Relaxed structures: In5As4Sb

One point defect at a time was put into In5As4Sb: In-on-As antisite (site 1 of 4); Sb interstitial; O interstitial. The perfect cell has 30 atoms. Its lattice was held, and the atoms relaxed.

In5As4Sb (Cm), relaxed in PBEsol (VASP):
{"group": "Cm", "cell": {"a": 7.563, "b": 4.367, "c": 18.029, "beta": 98.04}, "sites": [["As", "2a", 0.0025, 0, 0.0071], ["As", "2a", 0.1976, 0, 0.5924], ["As", "2a", 0.2992, 0.5, 0.3973], ["As", "2a", 0.4007, 0, 0.2022], ["In", "2a", 0.0517, 0, 0.1551], ["In", "2a", 0.1533, 0.5, 0.9599], ["In", "2a", 0.2461, 0, 0.7391], ["In", "2a", 0.3485, 0.5, 0.5449], ["In", "2a", 0.45, 0, 0.35], ["Sb", "2a", 0.1004, 0.5, 0.8019]]}

A neutral In-on-As antisite (site 1 of 4) in In5As4Sb (Cm), 30-atom cell, spin-polarized, relaxed in PBEsol (VASP):
30
Lattice="6.5498 -3.7815 0 6.5498 3.7815 0 -2.1833 1.2605 17.8514" pbc="T T T"
In -0.003 0.002 0.065
As 4.353 0 0.106
As 8.727 0.012 0.106
In 4.367 -0.001 2.745
In 8.735 0 2.745
In 0.007 -0.004 2.875
As 2.203 -1.272 3.628
As 6.55 -1.246 3.621
As 4.354 2.513 3.621
In 2.186 -1.262 6.263
In 6.554 -1.254 6.258
In 4.363 2.514 6.258
As 4.376 -2.526 7.084
As 2.178 1.257 7.098
As 6.55 1.267 7.098
In 4.371 -2.523 9.718
In 2.188 1.258 9.739
In 6.554 1.258 9.739
As -0.002 0.001 10.562
As 4.372 -0.008 10.561
As 8.743 -0.001 10.561
In -0.03 0.017 13.183
In 4.368 -0.031 13.185
In 8.761 0.014 13.185
Sb 2.158 -1.246 14.31
Sb 6.577 -1.247 14.315
Sb 4.368 2.491 14.315
In 2.104 -1.215 17.14
In 6.614 -1.205 17.151
In 4.35 2.438 17.151

A neutral Sb interstitial in In5As4Sb (Cm), 30-atom cell, relaxed in PBEsol (VASP):
31
Lattice="6.5498 -3.7815 0 6.5498 3.7815 0 -2.1833 1.2605 17.8514" pbc="T T T"
As 8.894 -0.108 0.143
As 4.602 -0.155 0.202
As 6.746 3.608 0.194
In 0.185 -0.088 2.81
In 4.577 -0.076 2.822
In 8.9 -0.06 2.78
As 2.382 -1.324 3.615
As 6.741 -1.35 3.635
As 4.533 2.464 3.606
In 2.39 -1.283 6.23
In 4.511 2.557 6.229
In 6.706 -1.305 6.253
As 6.712 1.256 6.935
As 2.36 1.249 7.045
As 4.529 -2.523 7.163
In 6.916 1.358 9.513
In 2.37 1.496 9.649
In 4.468 -2.501 9.82
As 0.227 0.07 10.461
As 4.64 0.108 10.479
As 8.854 0.079 10.841
In 6.57 0.425 12.684
In 3.131 0.509 12.722
In 6.503 3.325 13.062
Sb 3.865 2.994 14.277
Sb 9.118 1.838 14.381
Sb 0.759 1.984 14.423
Sb 4.789 -0.214 15.132
In 4.52 2.382 17.055
In 8.933 2.362 17.22
In 0.216 2.352 17.312

A neutral O interstitial in In5As4Sb (Cm), 30-atom cell, relaxed in PBEsol (VASP):
31
Lattice="6.5498 -3.7815 0 6.5498 3.7815 0 -2.1833 1.2605 17.8514" pbc="T T T"
As 4.858 -0.284 0.174
As 8.992 -0.083 0.24
As 6.751 3.599 0.24
In 4.355 0.007 2.784
In 8.77 -0.019 2.869
In 6.585 3.759 2.869
As 6.55 -1.261 3.624
As 2.215 -1.276 3.684
As 4.395 2.501 3.684
In 2.191 -1.256 6.319
In 6.534 -1.251 6.269
In 4.367 2.512 6.319
As 2.158 1.275 7.124
As 6.555 1.259 7.142
As 10.92 1.257 7.142
In 2.109 1.303 9.754
In 6.534 1.282 9.779
In 10.89 1.263 9.779
As 4.302 0.037 10.517
As 8.706 0.024 10.647
As 6.515 3.793 10.647
In 4.24 0.073 13.11
In 8.674 0.082 13.278
In 6.449 3.791 13.278
Sb 6.396 -1.172 14.2
Sb 2.126 -1.176 14.388
Sb 4.264 2.528 14.388
O 1.564 1.618 16.795
In 6.339 -1.139 16.978
In 9.003 2.269 17.167
In 4.72 2.414 17.167
